Relaxed structures: Zn5S3Se2

Films of Zn5S3Se2 with (11-20) faces were cut to different thicknesses. Each has the bulk's composition, and bare surfaces. Indices refer to the conventional cell of the ordered crystal (R3m). The in-plane lattice was held at the bulk's, and all atoms relaxed.

Zn5S3Se2 (R3m), relaxed in PBEsol:
{"group": "R3m", "cell": {"a": 3.862, "c": 47.458}, "sites": [["S", "3a", 0, 0, 0.0513], ["S", "3a", 0, 0, 0.7823], ["S", "3a", 0, 0, 0.9168], ["Se", "3a", 0, 0, 0.317], ["Se", "3a", 0, 0, 0.5158], ["Zn", "3a", 0, 0, 0.0025], ["Zn", "3a", 0, 0, 0.2655], ["Zn", "3a", 0, 0, 0.4643], ["Zn", "3a", 0, 0, 0.7333], ["Zn", "3a", 0, 0, 0.8681]]}

The (11-20) surface of Zn5S3Se2 (R3m), 3.9 Å film, relaxed in PBEsol:
20
Lattice="15.9787 -0.0003 0 -0.9338 6.6233 0 0 0 14.9327" pbc="T T F"
Se 8.619 0.163 6.241
Se 14.335 5.251 6.243
S 5.177 1.893 6.419
S 11.487 2.697 6.422
S 1.811 3.534 6.407
Zn 9.411 2.209 7.15
Zn -0.322 3.489 7.134
Zn 6.436 0.185 7.174
Zn 3.062 1.834 7.194
Zn 12.228 4.682 7.177
Zn 2.595 5.146 7.739
Zn 0.145 0.177 7.799
Zn 12.695 1.371 7.756
Zn 5.97 3.497 7.759
Zn 8.944 5.521 7.783
S 2.278 0.222 8.527
S 4.71 5.205 8.514
S 11.02 6.009 8.511
Se 14.802 1.939 8.69
Se 8.152 3.475 8.692

The (11-20) surface of Zn5S3Se2 (R3m), 5.8 Å film, relaxed in PBEsol:
30
Lattice="15.9787 -0.0003 0 -0.9338 6.6233 0 0 0 16.8635" pbc="T T F"
Se 14.363 5.486 6.289
Se 7.784 6.584 6.287
S 5.225 1.948 6.43
S 11.612 2.614 6.415
S 1.929 3.72 6.431
Zn 9.47 2.128 6.843
Zn -0.269 3.623 6.844
Zn 6.442 0.131 6.925
Zn 3.04 1.834 6.946
Zn 12.218 4.71 6.936
S 2.265 0.266 8.432
Zn 12.385 1.742 8.432
Se 14.829 2.049 8.432
Zn 5.764 3.009 8.432
Se 8.198 3.398 8.432
Zn 2.455 4.812 8.432
S 4.77 5.168 8.432
Zn 8.67 5.796 8.432
S 11.036 6.024 8.432
Zn 14.977 6.487 8.432
Zn 6.442 0.13 9.94
Zn 3.04 1.834 9.918
Zn 12.218 4.71 9.928
Zn 9.47 2.128 10.021
Zn -0.269 3.623 10.019
S 5.225 1.948 10.435
S 11.612 2.614 10.448
S 1.929 3.719 10.433
Se 14.363 5.486 10.575
Se 7.784 6.584 10.577

The (11-20) surface of Zn5S3Se2 (R3m), 7.7 Å film, relaxed in PBEsol:
40
Lattice="15.9787 -0.0003 0 -0.9338 6.6233 0 0 0 18.7944" pbc="T T F"
Se 8.696 0.017 6.225
Se 14.383 5.446 6.228
S 5.241 1.936 6.435
S 11.61 2.655 6.417
S 1.93 3.681 6.424
Zn 9.486 2.136 6.908
Zn -0.257 3.621 6.912
Zn 6.468 0.153 7.036
Zn 12.27 4.717 7.029
Zn 3.082 1.851 7.053
Zn 5.807 3.078 8.339
Zn 2.46 4.836 8.338
Zn 8.744 5.777 8.252
Zn -0.922 6.538 8.269
Zn 12.41 1.719 8.351
S 2.311 0.287 8.5
Se 14.842 2.046 8.468
Se 8.233 3.414 8.476
S 4.767 5.185 8.49
S 11.064 6.028 8.467
Se 8.7 0.103 10.319
S 5.234 1.874 10.305
S 11.531 2.716 10.328
S 1.845 3.598 10.295
Se 14.375 5.357 10.326
Zn 11.943 5.03 10.444
Zn 2.927 1.524 10.457
Zn 9.211 2.465 10.543
Zn -0.455 3.226 10.525
Zn 5.34 6.39 10.456
Zn 2.615 5.162 11.741
Zn 12.737 1.405 11.765
Zn 6.001 3.465 11.759
Zn 0.21 0.31 11.882
Zn 9.019 5.448 11.887
S 2.397 0.369 12.37
S 4.774 5.248 12.36
S 11.143 5.967 12.378
Se 14.85 2.134 12.566
Se 8.229 3.329 12.57
